Relaxed structures: CdTe

One point defect at a time was put into CdTe: Te vacancy; Cu interstitial. The perfect cell has 36 atoms. Its lattice was held, and the atoms relaxed.

A neutral Cu interstitial in CdTe (P63mc), 36-atom cell, relaxed in PBEsol (Quantum ESPRESSO):
{"group": "R3m", "cell": {"a": 13.776, "c": 22.59}, "sites": [["Cd", "9b", 0.1104, 0.2208, 0.6701], ["Cd", "9b", 0.1107, 0.2214, 0.0018], ["Cd", "9b", 0.1107, 0.2215, 0.3355], ["Cd", "9b", 0.2177, 0.1089, 0.8344], ["Cd", "9b", 0.2194, 0.4387, 0.1669], ["Cd", "9b", 0.222, 0.111, 0.1677], ["Cu", "3a", 0, 0, 0.5395], ["Te", "9b", 0.1102, 0.5551, 0.5436], ["Te", "9b", 0.1102, 0.2205, 0.2107], ["Te", "9b", 0.1106, 0.2213, 0.5446], ["Te", "9b", 0.2217, 0.4434, 0.3769], ["Te", "9b", 0.222, 0.4439, 0.0429], ["Te", "9b", 0.222, 0.444, 0.7097]]}
